Relaxed structures: Mn2Co3Ge

Biaxial strain was applied to Mn2Co3Ge in the (11-20) plane. Positive strain is tensile. Indices refer to the conventional cell of the ordered crystal (P63/mmc). The atoms and the rest of the lattice relaxed, so that the only stress is the imposed one.

Mn2Co3Ge (P63/mmc), spin-polarized, relaxed in r2SCAN:
{"group": "P6_3/mmc", "cell": {"a": 4.769, "c": 7.793}, "sites": [["Co", "6h", 0.1737, 0.3474, 0.75], ["Ge", "2a", 0, 0, 0], ["Mn", "4f", "1/3", "2/3", 0.0696]]}

Mn2Co3Ge (P63/mmc), spin-polarized, relaxed in HSE06:
{"group": "P6_3/mmc", "cell": {"a": 4.851, "c": 7.916}, "sites": [["Co", "6h", 0.1735, 0.347, 0.75], ["Ge", "2a", 0, 0, 0], ["Mn", "4f", "1/3", "2/3", 0.0707]]}

Mn2Co3Ge (P63/mmc), -0.5% biaxial strain in the (11-20) plane, spin-polarized, relaxed in r2SCAN:
{"group": "Cmcm", "cell": {"a": 4.785, "b": 8.219, "c": 7.754}, "sites": [["Co", "4c", 0, 0.1741, 0.25], ["Co", "8g", 0.2392, 0.4135, 0.25], ["Ge", "4a", 0, 0, 0], ["Mn", "8f", 0, 0.3332, 0.5693]]}

Mn2Co3Ge (P63/mmc), -0.5% biaxial strain in the (11-20) plane, spin-polarized, relaxed in PBEsol:
{"group": "Cmcm", "cell": {"a": 4.734, "b": 8.117, "c": 7.383}, "sites": [["Co", "4c", 0, 0.1744, 0.25], ["Co", "8g", 0.2395, 0.4142, 0.25], ["Ge", "4a", 0, 0, 0], ["Mn", "8f", 0, 0.3332, 0.5652]]}

Mn2Co3Ge (P63/mmc), -0.5% biaxial strain in the (11-20) plane, spin-polarized, relaxed in HSE06:
{"group": "Cmcm", "cell": {"a": 4.865, "b": 8.36, "c": 7.876}, "sites": [["Co", "4c", 0, 0.1738, 0.25], ["Co", "8g", 0.2394, 0.4135, 0.25], ["Ge", "4a", 0, 0, 0], ["Mn", "8f", 0, 0.3333, 0.5704]]}

Mn2Co3Ge (P63/mmc), -1% biaxial strain in the (11-20) plane, spin-polarized, relaxed in r2SCAN:
{"group": "Cmcm", "cell": {"a": 4.802, "b": 8.178, "c": 7.715}, "sites": [["Co", "4c", 0, 0.1746, 0.25], ["Co", "8g", 0.2389, 0.4139, 0.25], ["Ge", "4a", 0, 0, 0], ["Mn", "8f", 0, 0.333, 0.5691]]}

Mn2Co3Ge (P63/mmc), -1% biaxial strain in the (11-20) plane, spin-polarized, relaxed in PBEsol:
{"group": "Cmcm", "cell": {"a": 4.758, "b": 8.076, "c": 7.346}, "sites": [["Co", "4c", 0, 0.1754, 0.25], ["Co", "8g", 0.2393, 0.415, 0.25], ["Ge", "4a", 0, 0, 0], ["Mn", "8f", 0, 0.3332, 0.5651]]}

Mn2Co3Ge (P63/mmc), -1.5% biaxial strain in the (11-20) plane, spin-polarized, relaxed in r2SCAN:
{"group": "Cmcm", "cell": {"a": 4.819, "b": 8.136, "c": 7.676}, "sites": [["Co", "4c", 0, 0.1751, 0.25], ["Co", "8g", 0.2387, 0.4143, 0.25], ["Ge", "4a", 0, 0, 0], ["Mn", "8f", 0, 0.3329, 0.5689]]}

Mn2Co3Ge (P63/mmc), -1.5% biaxial strain in the (11-20) plane, spin-polarized, relaxed in PBEsol:
{"group": "Cmcm", "cell": {"a": 4.783, "b": 8.036, "c": 7.309}, "sites": [["Co", "4c", 0, 0.1764, 0.25], ["Co", "8g", 0.2391, 0.4159, 0.25], ["Ge", "4a", 0, 0, 0], ["Mn", "8f", 0, 0.3331, 0.565]]}

Mn2Co3Ge (P63/mmc), -1.5% biaxial strain in the (11-20) plane, spin-polarized, relaxed in HSE06:
{"group": "Cmcm", "cell": {"a": 4.894, "b": 8.276, "c": 7.797}, "sites": [["Co", "4c", 0, 0.1745, 0.25], ["Co", "8g", 0.2388, 0.4141, 0.25], ["Ge", "4a", 0, 0, 0], ["Mn", "8f", 0, 0.3331, 0.5699]]}

Mn2Co3Ge (P63/mmc), -1.5% biaxial strain in the (11-20) plane, other dimensions held, spin-polarized, relaxed in r2SCAN:
{"group": "Cmcm", "cell": {"a": 4.769, "b": 8.136, "c": 7.676}, "sites": [["Co", "4c", 0, 0.1745, 0.25], ["Co", "8g", 0.2391, 0.4139, 0.25], ["Ge", "4a", 0, 0, 0], ["Mn", "8f", 0, 0.3331, 0.5691]]}

Mn2Co3Ge (P63/mmc), -1.5% biaxial strain in the (11-20) plane, other dimensions held, spin-polarized, relaxed in PBEsol:
{"group": "Cmcm", "cell": {"a": 4.71, "b": 8.036, "c": 7.309}, "sites": [["Co", "4c", 0, 0.1749, 0.25], ["Co", "8g", 0.2393, 0.4146, 0.25], ["Ge", "4a", 0, 0, 0], ["Mn", "8f", 0, 0.3332, 0.5652]]}

Mn2Co3Ge (P63/mmc), -1.5% biaxial strain in the (11-20) plane, other dimensions held, spin-polarized, relaxed in HSE06:
{"group": "Cmcm", "cell": {"a": 4.851, "b": 8.276, "c": 7.797}, "sites": [["Co", "4c", 0, 0.1742, 0.25], ["Co", "8g", 0.2392, 0.4138, 0.25], ["Ge", "4a", 0, 0, 0], ["Mn", "8f", 0, 0.3332, 0.5702]]}
